Relaxed structures: Pt2S3Se

The amount of Te in a sheet of Pt2S3Se was varied, by putting it in place of one S atom (site 1 of 3) in cells of 36, 24 and 12 atoms. In each cell the atoms and the in-plane lattice relaxed.

A sheet of Pt2S3Se, relaxed in HSE06 (VASP):
12
Lattice="3.5595 0 0 0 12.3226 0 0 0 15.829" pbc="T T F"
Se 0 1.083 6.468
S 1.78 4.204 6.713
S 1.78 10.257 6.671
S 0 7.225 6.823
Pt 1.78 2.118 7.846
Pt 0 11.319 7.836
Pt 0 5.158 7.983
Pt 1.78 8.28 7.994
S 1.78 0.05 9.007
S 0 3.072 9.116
S 0 9.342 9.159
Se 1.78 6.192 9.361

A sheet of Pt2S3Se, relaxed in PBEsol (GPAW):
12
Lattice="3.5703 0 0 0 12.3685 0 0 0 15.829" pbc="T T F"
Se 0 1.086 6.465
S 1.785 4.221 6.719
S 1.785 10.292 6.674
S 0 7.249 6.832
Pt 1.785 2.127 7.843
Pt 0 11.361 7.833
Pt 0 5.176 7.986
Pt 1.785 8.31 7.996
S 1.785 0.054 8.997
S 0 3.082 9.11
S 0 9.379 9.155
Se 1.785 6.217 9.364

A sheet of Pt2S3Se, relaxed in r2SCAN (VASP):
12
Lattice="3.5753 0 0 0 12.3822 0 0 0 15.829" pbc="T T F"
Se 0 1.088 6.45
S 1.788 4.224 6.7
S 1.788 10.304 6.656
S 0 7.258 6.81
Pt 1.788 2.128 7.844
Pt 0 11.374 7.834
Pt 0 5.183 7.985
Pt 1.788 8.319 7.995
S 1.788 0.053 9.019
S 0 3.087 9.129
S 0 9.39 9.173
Se 1.788 6.223 9.379

Te substituting for S (site 1 of 3) in a sheet of Pt2S3Se, 5.56% Te, relaxed in HSE06 (VASP):
36
Lattice="10.7311 0 0 0 12.392 0 0 0 15.829" pbc="T T F"
Se 7.154 1.096 6.479
Se 0.026 1.076 6.551
Se 3.552 1.076 6.551
S 5.386 10.297 6.616
S 8.922 10.297 6.616
S 5.363 4.212 6.702
S 8.945 4.212 6.702
S 1.789 4.263 6.671
S 1.789 10.349 6.737
S 7.154 7.248 6.771
S 0.008 7.275 6.79
S 3.569 7.275 6.79
Pt 7.154 11.373 7.804
Pt 5.369 2.133 7.858
Pt 8.939 2.133 7.858
Pt 1.789 2.196 7.894
Pt 3.582 5.203 7.949
Pt 7.154 5.183 7.949
Pt 10.726 5.203 7.949
Pt 5.374 8.312 7.943
Pt 8.934 8.312 7.943
Pt 3.626 11.353 7.879
Pt 10.682 11.353 7.879
Pt 1.789 8.324 7.98
S 5.41 0.043 9.006
S 8.898 0.043 9.006
S 3.598 3.145 9.114
S 7.154 3.107 9.1
S 10.71 3.145 9.114
S 3.609 9.346 9.143
S 10.699 9.346 9.143
S 7.154 9.377 9.101
Se 1.789 6.228 9.318
Se 5.374 6.232 9.315
Se 8.934 6.232 9.315
Te 1.789 0.055 9.386

Te substituting for S (site 1 of 3) in a sheet of Pt2S3Se, 5.56% Te, relaxed in PBEsol (GPAW):
36
Lattice="10.764 0 0 0 12.4328 0 0 0 15.829" pbc="T T F"
Se 0.028 1.078 6.55
Se 3.56 1.078 6.55
Se 7.176 1.1 6.476
S 5.401 10.331 6.621
S 8.951 10.331 6.621
S 5.38 4.228 6.706
S 8.972 4.228 6.706
S 1.794 4.277 6.677
S 1.794 10.383 6.742
S 0.008 7.298 6.8
S 3.58 7.298 6.8
S 7.176 7.272 6.779
Pt 7.176 11.411 7.802
Pt 5.385 2.14 7.854
Pt 8.967 2.14 7.854
Pt 1.794 2.203 7.893
Pt 7.176 5.199 7.949
Pt 5.39 8.34 7.945
Pt 8.962 8.34 7.945
Pt 3.636 11.39 7.878
Pt 10.716 11.39 7.878
Pt 3.593 5.22 7.952
Pt 10.759 5.22 7.952
Pt 1.794 8.352 7.983
S 5.426 0.045 8.996
S 8.926 0.045 8.996
S 7.176 3.115 9.092
S 3.61 3.153 9.109
S 10.742 3.153 9.109
S 3.62 9.378 9.14
S 7.176 9.409 9.097
S 10.732 9.378 9.14
Se 1.794 6.248 9.32
Se 5.391 6.253 9.316
Se 8.961 6.253 9.316
Te 1.794 0.056 9.379

Te substituting for S (site 1 of 3) in a sheet of Pt2S3Se, 5.56% Te, relaxed in r2SCAN (VASP):
36
Lattice="10.7801 0 0 0 12.4483 0 0 0 15.829" pbc="T T F"
Se 0.027 1.081 6.537
Se 3.567 1.081 6.537
Se 7.187 1.102 6.461
S 5.408 10.345 6.602
S 8.965 10.345 6.602
S 5.388 4.232 6.686
S 8.986 4.232 6.686
S 1.797 4.28 6.658
S 1.797 10.396 6.725
S 0.008 7.307 6.776
S 3.585 7.307 6.776
S 7.187 7.28 6.755
Pt 7.187 11.426 7.803
Pt 5.394 2.142 7.855
Pt 8.98 2.142 7.855
Pt 1.797 2.204 7.897
Pt 3.599 5.227 7.949
Pt 7.187 5.207 7.948
Pt 10.775 5.227 7.949
Pt 5.399 8.35 7.942
Pt 8.975 8.35 7.942
Pt 3.641 11.406 7.883
Pt 10.733 11.406 7.883
Pt 1.797 8.361 7.981
S 5.436 0.043 9.019
S 8.937 0.043 9.019
S 7.187 3.121 9.112
S 3.616 3.16 9.128
S 10.758 3.16 9.128
S 7.187 9.42 9.114
S 3.628 9.387 9.157
S 10.746 9.387 9.157
Se 1.797 6.255 9.333
Se 5.399 6.26 9.329
Se 8.975 6.26 9.329
Te 1.797 0.055 9.408

Te substituting for S (site 1 of 3) in a sheet of Pt2S3Se, 8.33% Te, relaxed in HSE06 (VASP):
24
Lattice="7.1703 0 0 -3.5851 12.4254 0 0 0 15.829" pbc="T T F"
Se 0.018 1.084 6.556
Se 3.567 1.084 6.556
S 1.793 10.312 6.587
S 5.378 4.214 6.702
S 1.793 4.27 6.66
S -1.793 10.371 6.708
S -0.013 7.286 6.764
S 3.598 7.286 6.764
Pt 5.378 2.141 7.878
Pt 1.793 2.203 7.887
Pt -0.006 5.216 7.933
Pt 3.591 5.216 7.933
Pt 1.793 8.326 7.922
Pt 0.038 11.378 7.862
Pt 3.547 11.378 7.862
Pt -1.793 8.342 7.95
S 5.378 0.036 9.021
S -0.01 3.162 9.108
S 3.595 3.162 9.108
S 0.024 9.362 9.113
S 3.561 9.362 9.113
Se -1.793 6.249 9.3
Se 1.793 6.248 9.288
Te 1.793 0.052 9.37

Te substituting for S (site 1 of 3) in a sheet of Pt2S3Se, 8.33% Te, relaxed in PBEsol (GPAW):
24
Lattice="7.1922 0 0 -3.5961 12.4639 0 0 0 15.829" pbc="T T F"
Se 0.02 1.086 6.554
Se 3.576 1.086 6.554
S 1.798 10.345 6.592
S 5.394 4.23 6.707
S 1.798 4.283 6.665
S -1.798 10.403 6.712
S -0.012 7.307 6.773
S 3.608 7.307 6.773
Pt 5.394 2.148 7.875
Pt 1.798 2.209 7.886
Pt -0.006 5.231 7.935
Pt 3.602 5.231 7.935
Pt 1.798 8.352 7.925
Pt 0.037 11.414 7.861
Pt 3.559 11.414 7.861
Pt -1.798 8.368 7.952
S 5.394 0.039 9.012
S -0.011 3.169 9.101
S 3.607 3.169 9.101
S 0.023 9.393 9.11
S 3.573 9.393 9.11
Se -1.798 6.269 9.301
Se 1.798 6.268 9.29
Te 1.798 0.053 9.363

Te substituting for S (site 1 of 3) in a sheet of Pt2S3Se, 8.33% Te, relaxed in r2SCAN (VASP):
24
Lattice="7.2038 0 0 -3.6019 12.481 0 0 0 15.829" pbc="T T F"
Se 0.019 1.088 6.542
Se 3.583 1.088 6.542
S 1.801 4.287 6.646
S 1.801 10.361 6.574
S 5.403 4.234 6.687
S -0.013 7.318 6.748
S 3.615 7.318 6.748
S -1.801 10.418 6.696
Pt 1.801 2.21 7.89
Pt 5.403 2.151 7.876
Pt -0.006 5.239 7.932
Pt 3.608 5.239 7.932
Pt -1.801 8.378 7.949
Pt 1.801 8.362 7.921
Pt 0.036 11.431 7.866
Pt 3.565 11.431 7.866
S 5.403 0.036 9.035
S -0.011 3.177 9.12
S 3.613 3.177 9.12
S 0.025 9.403 9.127
S 3.577 9.403 9.127
Se -1.801 6.277 9.313
Se 1.801 6.276 9.302
Te 1.801 0.052 9.391

Te substituting for S (site 1 of 3) in a sheet of Pt2S3Se, 16.7% Te, relaxed in HSE06 (VASP):
12
Lattice="3.611 0 0 0 12.5217 0 0 0 15.829" pbc="T T F"
Se 0 1.088 6.646
S 1.806 10.421 6.622
S 1.806 4.278 6.651
S 0 7.342 6.704
Pt 1.806 2.228 7.926
Pt 0 5.27 7.884
Pt 1.806 8.382 7.877
Pt 0 11.425 7.886
S 0 3.251 9.103
S 0 9.377 9.063
Se 1.806 6.3 9.228
Te 1.806 0.04 9.385

Te substituting for S (site 1 of 3) in a sheet of Pt2S3Se, 16.7% Te, relaxed in PBEsol (GPAW):
12
Lattice="3.6191 0 0 0 12.5618 0 0 0 15.829" pbc="T T F"
Se 0 1.087 6.645
S 1.81 10.456 6.629
S 1.81 4.29 6.655
S 0 7.363 6.71
Pt 1.81 2.235 7.924
Pt 0 5.285 7.883
Pt 1.81 8.41 7.878
Pt 0 11.463 7.886
S 0 3.26 9.096
S 0 9.409 9.06
Se 1.81 6.322 9.228
Te 1.81 0.046 9.38

Te substituting for S (site 1 of 3) in a sheet of Pt2S3Se, 16.7% Te, relaxed in r2SCAN (VASP):
12
Lattice="3.6283 0 0 0 12.5792 0 0 0 15.829" pbc="T T F"
Se 0 1.09 6.631
S 1.814 4.296 6.635
S 1.814 10.471 6.611
S 0 7.375 6.687
Pt 1.814 2.236 7.927
Pt 0 5.294 7.881
Pt 1.814 8.42 7.876
Pt 0 11.48 7.892
S 0 3.269 9.114
S 0 9.42 9.077
Se 1.814 6.33 9.24
Te 1.814 0.041 9.405
